Relaxed structures: ScRhPtSn

Films of ScRhPtSn with (100) faces were cut to different thicknesses. Each has the bulk's composition, and bare surfaces. The in-plane lattice was held at the bulk's, and all atoms relaxed.

ScRhPtSn (I-4m2), relaxed in r2SCAN+D3(BJ):
{"group": "I-4m2", "cell": {"a": 4.193, "c": 7.549}, "sites": [["Pt", "2c", 0, 0.5, 0.25], ["Rh", "2d", 0, 0.5, 0.75], ["Sc", "2a", 0, 0, 0], ["Sn", "2b", 0, 0, 0.5]]}

The (100) surface of ScRhPtSn (I-4m2), 4.2 Å film, relaxed in r2SCAN:
8
Lattice="7.5865 0 0 0 4.2168 0 0 0 15.0898" pbc="T T F"
Sn 7.477 2.108 6.252
Sc 4.113 2.108 6.422
Rh 1.49 0 6.613
Pt 5.886 0 6.783
Pt 2.093 2.108 8.307
Rh 5.284 2.108 8.477
Sc 0.32 0 8.668
Sn 3.684 0 8.837

The (100) surface of ScRhPtSn (I-4m2), 4.2 Å film, relaxed in PBEsol:
8
Lattice="7.5748 0 0 0 4.1795 0 0 0 15.0898" pbc="T T F"
Sn 7.474 2.09 6.257
Sc 4.083 2.09 6.422
Rh 1.505 0 6.631
Pt 5.875 0 6.779
Pt 2.088 2.09 8.311
Rh 5.292 2.09 8.459
Sc 0.295 0 8.668
Sn 3.687 0 8.833

The (100) surface of ScRhPtSn (I-4m2), 4.2 Å film, relaxed in r2SCAN+D3(BJ):
8
Lattice="7.5484 0 0 0 4.1935 0 0 0 15.0898" pbc="T T F"
Sn 7.448 2.097 6.23
Sc 4.068 2.097 6.423
Rh 1.504 0 6.618
Pt 5.85 0 6.76
Pt 2.076 2.097 8.329
Rh 5.278 2.097 8.472
Sc 0.294 0 8.666
Sn 3.674 0 8.86

The (100) surface of ScRhPtSn (I-4m2), 6.3 Å film, relaxed in r2SCAN:
12
Lattice="7.5865 0 0 0 4.2168 0 0 0 17.1795" pbc="T T F"
Sn 7.585 2.108 6.216
Sc 3.839 2.108 6.39
Pt 5.805 0 6.64
Rh 1.802 0 6.651
Sc 0.052 0 8.59
Sn 3.761 0 8.59
Pt 1.969 2.108 8.59
Rh 5.468 2.108 8.59
Rh 1.802 0 10.529
Pt 5.805 0 10.539
Sc 3.839 2.108 10.79
Sn 7.585 2.108 10.963

The (100) surface of ScRhPtSn (I-4m2), 6.3 Å film, relaxed in PBEsol:
12
Lattice="7.5748 0 0 0 4.1795 0 0 0 17.1795" pbc="T T F"
Sn 0.009 2.09 6.245
Sc 3.813 2.09 6.397
Rh 1.812 0 6.67
Pt 5.788 0 6.651
Sc 0.038 0 8.59
Sn 3.765 0 8.59
Pt 1.961 2.09 8.59
Rh 5.479 2.09 8.59
Rh 1.812 0 10.509
Pt 5.788 0 10.528
Sc 3.813 2.09 10.782
Sn 0.009 2.09 10.934

The (100) surface of ScRhPtSn (I-4m2), 6.3 Å film, relaxed in r2SCAN+D3(BJ):
12
Lattice="7.5484 0 0 0 4.1935 0 0 0 17.1795" pbc="T T F"
Sn 0.002 2.097 6.209
Sc 3.81 2.097 6.379
Rh 1.796 0 6.645
Pt 5.773 0 6.63
Sc 0.044 0 8.59
Sn 3.749 0 8.59
Pt 1.959 2.097 8.59
Rh 5.455 2.097 8.59
Rh 1.796 0 10.534
Pt 5.773 0 10.549
Sc 3.81 2.097 10.8
Sn 0.002 2.097 10.97

The (100) surface of ScRhPtSn (I-4m2), 8.4 Å film, relaxed in r2SCAN:
16
Lattice="7.5865 0 0 0 4.2168 0 0 0 19.2693" pbc="T T F"
Sn 7.524 2.108 6.214
Sc 3.948 2.108 6.359
Rh 1.71 0 6.642
Pt 5.769 0 6.608
Sn 3.787 0 8.529
Pt 1.954 2.108 8.53
Sc 0.024 0 8.57
Rh 5.632 2.108 8.615
Rh 1.839 0 10.654
Pt 5.747 0 10.739
Sc 3.817 2.108 10.699
Sn 7.58 2.108 10.74
Rh 5.503 2.108 12.627
Pt 1.975 2.108 12.661
Sc 0.155 0 12.91
Sn 3.731 0 13.055

The (100) surface of ScRhPtSn (I-4m2), 8.4 Å film, relaxed in PBEsol:
16
Lattice="7.5748 0 0 0 4.1795 0 0 0 19.2693" pbc="T T F"
Sn 7.546 2.09 6.242
Sc 3.869 2.09 6.389
Pt 5.761 0 6.632
Rh 1.771 0 6.672
Sc 0.017 0 8.565
Sn 3.785 0 8.557
Pt 1.94 2.09 8.562
Rh 5.61 2.09 8.611
Rh 1.823 0 10.658
Pt 5.728 0 10.707
Sc 3.804 2.09 10.705
Sn 7.573 2.09 10.712
Pt 1.974 2.09 12.637
Rh 5.558 2.09 12.598
Sc 0.082 0 12.881
Sn 3.758 0 13.027

The (100) surface of ScRhPtSn (I-4m2), 8.4 Å film, relaxed in r2SCAN+D3(BJ):
16
Lattice="7.5484 0 0 0 4.1935 0 0 0 19.2693" pbc="T T F"
Sn 7.499 2.097 6.207
Sc 3.881 2.097 6.355
Rh 1.733 0 6.639
Pt 5.741 0 6.608
Sn 3.774 0 8.536
Pt 1.94 2.097 8.544
Sc 0.021 0 8.566
Rh 5.604 2.097 8.614
Rh 1.83 0 10.656
Pt 5.714 0 10.726
Sn 0 2.097 10.733
Sc 3.795 2.097 10.703
Rh 5.507 2.097 12.63
Pt 1.966 2.097 12.661
Sc 0.106 0 12.914
Sn 3.725 0 13.062
